Relaxed structures: GeSiCSn

Hydrostatic pressure was applied to GeSiCSn. The atoms and the lattice relaxed at each pressure.

GeSiCSn (Pmm2), at 1.5 GPa, relaxed in PBEsol (VASP):
{"group": "Pmm2", "cell": {"a": 3.22, "b": 3.951, "c": 5.516}, "sites": [["C", "1c", 0.5, 0, 0.2276], ["Ge", "1b", 0, 0.5, 0.8063], ["Si", "1a", 0, 0, 0.0466], ["Sn", "1d", 0.5, 0.5, 0.4195]]}

GeSiCSn (Pmm2), at 3 GPa, relaxed in PBEsol (VASP):
{"group": "Pmm2", "cell": {"a": 3.204, "b": 3.936, "c": 5.484}, "sites": [["C", "1c", 0.5, 0, 0.2284], ["Ge", "1b", 0, 0.5, 0.8063], ["Si", "1a", 0, 0, 0.0461], ["Sn", "1d", 0.5, 0.5, 0.4192]]}

GeSiCSn (Pmm2), at 4.5 GPa, relaxed in PBEsol (VASP):
{"group": "Pmm2", "cell": {"a": 3.19, "b": 3.923, "c": 5.454}, "sites": [["C", "1c", 0.5, 0, 0.229], ["Ge", "1b", 0, 0.5, 0.8063], ["Si", "1a", 0, 0, 0.0457], ["Sn", "1d", 0.5, 0.5, 0.419]]}
